Sr2ZnSeO6 (Fm-3m)

Sr2ZnSeO6 was modelled from Ba2MgSeO6 (Fm-3m) by replacing Mg by Zn, then replacing Ba by Sr.

Our DFT code relaxed the cell in HSE06, with our DFT code's soft PAW datasets, plane waves to 420 eV, Gaussian smearing of 0.02 eV. A copy was also relaxed with r2SCAN (our DFT code) and the machine-learned potential MACE-MPA-0+D3(BJ).

Computing times, on virtual CPUs of a shared AMD EPYC server
Method | k-points | One run
HSE06 (our DFT code) | 5×5×5 | 37 s on 2 CPUs
r2SCAN (our DFT code) | 5×5×5 | 22 s on 1 CPU
mBJ (VASP) | 5×5×5 | not given
sX-LDA (VASP) | 3×3×3 | not given
MACE-MPA-0+D3(BJ) | n/a | under 1 s on 1 CPU
One run is the wall time to compute the 10-atom cell from scratch, at fixed geometry with those k-points, plus any analysis of its bands, orbitals and charges, which differs between methods. Semilocal runs correct the energies, forces and stresses of sX-LDA (VASP) for a coarse k-mesh, and a single run's time leaves them out.

A machine-learned potential finds that this structure, once disturbed, distorts and gains at least 5 meV per atom.

data_Sr2ZnSeO6
_symmetry_space_group_name_H-M 'Fm-3m'
_symmetry_Int_Tables_number 225
_cell_length_a 7.731
_cell_length_b 7.731
_cell_length_c 7.731
_cell_angle_alpha 90
_cell_angle_beta 90
_cell_angle_gamma 90
loop_
_atom_site_label
_atom_site_fract_x
_atom_site_fract_y
_atom_site_fract_z
O1 0 0 0.2686
Zn1 0 0 0
Se1 0 0 0.5
Sr1 0.25 0.25 0.25

Zn has 6 O at 2.08 Å; Se has 6 O at 1.79 Å.

At 0 K, HSE06 finds it unstable, with imaginary vibration at the zone centre (down to 82i cm⁻¹).

Property | HSE06 | r2SCAN | MACE-MPA-0+D3(BJ)
Band gap (eV) | 2.10 | 0.73 | n/a
Formation energy (eV/atom) | −1.830 | −1.995 | −2.055
Volume per atom (Å³) | 11.55 | 11.58 | 11.91
Bulk modulus (GPa) | n/a | n/a | 138
Harmonic-mean electron mass (m_e) | n/a | 0.226 | n/a

sX-LDA typically makes a semiconductor's gap 0.5 eV too narrow. The hybrid sX-LDA in the program VASP disagrees on the band gap, giving 2.90 eV. Local-orbital PBEsol in the program CP2K disagrees on the band gap, giving 0.00 eV.